Crystal record: V2Ag5 (I4/mmm)

This crystal was modelled from Ti2Ag5 (I4/mmm) by replacing Ti by V.

Method
Structure relaxed by PBEsol in the program VASP. Relaxed separately: the machine-learned potential MACE-MPA-0.

Computing times, on virtual CPUs of a shared Intel Xeon server
Method | k-points | One run
PBEsol (VASP) | 13×13×13 | not given
MACE-MPA-0 | n/a | under 1 s on 1 CPU
PBEsol+DMFT (w2dynamics) | 14×14×14 | 16 min on 8 CPUs
One run is the wall time to compute the 7-atom cell from scratch, at fixed geometry with those k-points, plus any analysis of its bands, orbitals and charges, which differs between methods. DMFT's k-points and times are for primitive cells, which can have fewer atoms, and one run covers its bands and all the iterations of its loop.

A machine-learned potential finds that this structure, once disturbed, distorts and gains at least 28 meV per atom. Optical values are for the mean permittivity over polarisations, from direct transitions, broadened by 0.1 eV or more, and lack excitons, local fields and phonons. They have a k-mesh of their own (20×20×20), which can leave them a few per cent off. Free electrons have Gaussian fillings of 0.2 eV here, and an assumed damping of 0.1 eV. In tests on known metals, the reflectance of orange or red light was typically 5 points off, but up to 30 in coloured ones such as copper and gold. In tests on known crystals, the index and extinction at 193 nm were typically 0.1 off, and at times 0.6. The density of states is a broadened average over interpolated bands, and can be 20% or more from the value at the Fermi level itself.

Properties
Property | Method and value
Formation energy (eV/atom) | PBEsol gives 0.143, MACE-MPA-0 gives 0.137
Volume per atom (Å³) | PBEsol gives 15.60, MACE-MPA-0 gives 16.70
Reflectance at 589 nm (%) | PBEsol gives 66.2
Refractive index at 589 nm | PBEsol gives 2.24
Extinction coefficient at 193 nm | PBEsol gives 1.60
Bulk modulus (GPa) | MACE-MPA-0 gives 88
Density of states at E_F (states/eV per atom) | PBEsol gives 0.66

It has no band gap in PBEsol, and the states at the Fermi level are mainly V d. Dynamical mean-field theory (PBEsol+DMFT in w2dynamics; U = 4.9 eV and J = 0.64 eV on V d) describes the paramagnet at 600 K. Such results depend on U and J. The paramagnet is a Fermi liquid. It has a mass enhancement of 1.5 and no large unscreened d moment.

Stability
At 0 K, MACE-MPA-0 finds no imaginary vibration in a supercell of 28 atoms. In PBEsol it is unstable against its elements.

Structure
The crystal is tetragonal (I4/mmm). Its primitive cell in fractional coordinates:
a, b, c = 2.717, 2.717, 14.918 Å; α, β, γ = 95.22°, 84.78°, 90°
V 0.2824 0.7176 0.4353
V 0.7176 0.2824 0.5647
Ag 0 0 0
Ag 0.1475 0.8525 0.7049
Ag 0.8525 0.1475 0.2951
Ag 0.4265 0.5735 0.147
Ag 0.5735 0.4265 0.853